Crystal record: Na6S2HCl (C2)

Na6S2HCl was modelled from Li6S2HI (C2; itself made from Ag3SI by substitution) by replacing I by Cl, then replacing Li by Na.

How was it computed?
Structure relaxed by PBEsol in the program GPAW. Relaxed separately: the machine-learned potential PET-OMat-S.

Computing times, on virtual CPUs of a shared server
Method | k-points | One run
PBEsol (GPAW) | 6×6×3 | 2.3 min on 2 CPUs
PET-OMat-S | n/a | under 1 s on 1 CPU
One run is the wall time to compute the 10-atom cell from scratch, at fixed geometry with those k-points, plus any analysis of its bands, orbitals and charges, which differs between methods.

A machine-learned potential finds that this structure, once disturbed, distorts and gains at least 43 meV per atom. The formation energy's elemental references include the S8 molecule.

Where are the atoms?
{"space_group": "C2 (No. 5)", "abc_angstrom": [7.669, 6.636, 10.146], "angles": [90, 99.91, 90], "sites": [["H", "2b", 0, 0.4946, 0.5], ["Na", "4c", 0.2106, 0.3133, 0.1951], ["Na", "2a", 0, 0.9095, 0], ["Na", "4c", 0.1537, 0.3232, 0.6636], ["Na", "2b", 0, 0.8197, 0.5], ["S", "4c", 0.0241, 0.9993, 0.264], ["Cl", "2a", 0, 0.5046, 0]]}

What is known of its stability?
At 0 K, PET-OMat-S finds it unstable, with imaginary vibration at the zone centre (down to 64i cm⁻¹).

What does the calculation predict?
Property | Method and value
Band gap (eV) | PBEsol gives 2.56
Formation energy (eV/atom) | PBEsol gives −0.916, PET-OMat-S gives −0.950
Volume per atom (Å³) | PBEsol gives 25.43, PET-OMat-S gives 26.16
Harmonic-mean electron mass (m_e) | PBEsol gives 0.486

In PBEsol the gap is indirect; the valence edge is mainly S p and H s; the conduction edge is mainly Na s and S s. Local-orbital PBE in the program CP2K has no result, as it failed a test of convergence.